Relaxed structures: Ge3N4

Hydrostatic pressure was applied to Ge3N4. The atoms and the lattice relaxed at each pressure.

Ge3N4 (I-43d), at 2 GPa, relaxed in PBEsol (VASP):
{"group": "I-43d", "cell": {"a": 6.784}, "sites": [["Ge", "12a", 0, 0.25, 0.375], ["N", "16c", 0.0249, 0.4751, 0.5249]]}

Ge3N4 (I-43d), at 4 GPa, relaxed in PBEsol (VASP):
{"group": "I-43d", "cell": {"a": 6.761}, "sites": [["Ge", "12a", 0, 0.25, 0.375], ["N", "16c", 0.0238, 0.4763, 0.5238]]}

Ge3N4 (I-43d), at 6 GPa, relaxed in PBEsol (VASP):
{"group": "I-43d", "cell": {"a": 6.739}, "sites": [["Ge", "12a", 0, 0.25, 0.375], ["N", "16c", 0.0226, 0.4774, 0.5226]]}
